Relaxed structures: Cu2CdSnS4

Hydrostatic pressure was applied to Cu2CdSnS4. The atoms and the lattice relaxed at each pressure.

Cu2CdSnS4 (I-42m), relaxed in revPBE0 (our DFT code):
{"group": "I-42m", "cell": {"a": 5.652, "c": 10.988}, "sites": [["Cd", "2a", 0, 0, 0], ["Cu", "4d", 0, 0.5, 0.25], ["S", "8i", 0.2393, 0.2393, 0.6355], ["Sn", "2b", 0, 0, 0.5]]}

Cu2CdSnS4 (I-42m), at 1.5 GPa, relaxed in HSE06 (our DFT code):
{"group": "I-42m", "cell": {"a": 5.58, "c": 10.823}, "sites": [["Cd", "2a", 0, 0, 0], ["Cu", "4d", 0, 0.5, 0.25], ["S", "8i", 0.2404, 0.2404, 0.637], ["Sn", "2b", 0, 0, 0.5]]}

Cu2CdSnS4 (I-42m), at 1.5 GPa, relaxed in PBEsol (our DFT code):
{"group": "I-42m", "cell": {"a": 5.496, "c": 10.754}, "sites": [["Cd", "2a", 0, 0, 0], ["Cu", "4d", 0, 0.5, 0.25], ["S", "8i", 0.2441, 0.2441, 0.6418], ["Sn", "2b", 0, 0, 0.5]]}

Cu2CdSnS4 (I-42m), at 1.5 GPa, relaxed in r2SCAN (our DFT code):
{"group": "I-42m", "cell": {"a": 5.547, "c": 10.802}, "sites": [["Cd", "2a", 0, 0, 0], ["Cu", "4d", 0, 0.5, 0.25], ["S", "8i", 0.2419, 0.2419, 0.6401], ["Sn", "2b", 0, 0, 0.5]]}

Cu2CdSnS4 (I-42m), at 1.5 GPa, relaxed in revPBE0 (our DFT code):
{"group": "I-42m", "cell": {"a": 5.613, "c": 10.888}, "sites": [["Cd", "2a", 0, 0, 0], ["Cu", "4d", 0, 0.5, 0.25], ["S", "8i", 0.2398, 0.2398, 0.6362], ["Sn", "2b", 0, 0, 0.5]]}

Cu2CdSnS4 (I-42m), at 1.5 GPa, relaxed in LDA (CP2K):
{"group": "I-42m", "cell": {"a": 5.453, "c": 10.681}, "sites": [["Cd", "2a", 0, 0, 0], ["Cu", "4d", 0, 0.5, 0.25], ["S", "8i", 0.2424, 0.2424, 0.6419], ["Sn", "2b", 0, 0, 0.5]]}

Cu2CdSnS4 (I-42m), at 3 GPa, relaxed in HSE06 (our DFT code):
{"group": "I-42m", "cell": {"a": 5.548, "c": 10.739}, "sites": [["Cd", "2a", 0, 0, 0], ["Cu", "4d", 0, 0.5, 0.25], ["S", "8i", 0.2408, 0.2408, 0.6375], ["Sn", "2b", 0, 0, 0.5]]}

Cu2CdSnS4 (I-42m), at 3 GPa, relaxed in PBEsol (our DFT code):
{"group": "I-42m", "cell": {"a": 5.465, "c": 10.687}, "sites": [["Cd", "2a", 0, 0, 0], ["Cu", "4d", 0, 0.5, 0.25], ["S", "8i", 0.2443, 0.2443, 0.642], ["Sn", "2b", 0, 0, 0.5]]}

Cu2CdSnS4 (I-42m), at 3 GPa, relaxed in r2SCAN (our DFT code):
{"group": "I-42m", "cell": {"a": 5.516, "c": 10.729}, "sites": [["Cd", "2a", 0, 0, 0], ["Cu", "4d", 0, 0.5, 0.25], ["S", "8i", 0.2422, 0.2422, 0.6404], ["Sn", "2b", 0, 0, 0.5]]}

Cu2CdSnS4 (I-42m), at 3 GPa, relaxed in revPBE0 (our DFT code):
{"group": "I-42m", "cell": {"a": 5.579, "c": 10.797}, "sites": [["Cd", "2a", 0, 0, 0], ["Cu", "4d", 0, 0.5, 0.25], ["S", "8i", 0.2402, 0.2402, 0.6368], ["Sn", "2b", 0, 0, 0.5]]}

Cu2CdSnS4 (I-42m), at 3 GPa, relaxed in LDA (CP2K):
{"group": "I-42m", "cell": {"a": 5.424, "c": 10.617}, "sites": [["Cd", "2a", 0, 0, 0], ["Cu", "4d", 0, 0.5, 0.25], ["S", "8i", 0.2426, 0.2426, 0.642], ["Sn", "2b", 0, 0, 0.5]]}

Cu2CdSnS4 (I-42m), at 6 GPa, relaxed in HSE06 (our DFT code):
{"group": "I-42m", "cell": {"a": 5.492, "c": 10.589}, "sites": [["Cd", "2a", 0, 0, 0], ["Cu", "4d", 0, 0.5, 0.25], ["S", "8i", 0.2414, 0.2414, 0.6384], ["Sn", "2b", 0, 0, 0.5]]}

Cu2CdSnS4 (I-42m), at 6 GPa, relaxed in PBEsol (our DFT code):
{"group": "I-42m", "cell": {"a": 5.411, "c": 10.565}, "sites": [["Cd", "2a", 0, 0, 0], ["Cu", "4d", 0, 0.5, 0.25], ["S", "8i", 0.2447, 0.2447, 0.6423], ["Sn", "2b", 0, 0, 0.5]]}

Cu2CdSnS4 (I-42m), at 6 GPa, relaxed in r2SCAN (our DFT code):
{"group": "I-42m", "cell": {"a": 5.461, "c": 10.597}, "sites": [["Cd", "2a", 0, 0, 0], ["Cu", "4d", 0, 0.5, 0.25], ["S", "8i", 0.2427, 0.2427, 0.6409], ["Sn", "2b", 0, 0, 0.5]]}

Cu2CdSnS4 (I-42m), at 6 GPa, relaxed in revPBE0 (our DFT code):
{"group": "I-42m", "cell": {"a": 5.52, "c": 10.635}, "sites": [["Cd", "2a", 0, 0, 0], ["Cu", "4d", 0, 0.5, 0.25], ["S", "8i", 0.2409, 0.2409, 0.6378], ["Sn", "2b", 0, 0, 0.5]]}

Cu2CdSnS4 (I-42m), at 6 GPa, relaxed in LDA (CP2K):
{"group": "I-42m", "cell": {"a": 5.374, "c": 10.5}, "sites": [["Cd", "2a", 0, 0, 0], ["Cu", "4d", 0, 0.5, 0.25], ["S", "8i", 0.2429, 0.2429, 0.6423], ["Sn", "2b", 0, 0, 0.5]]}
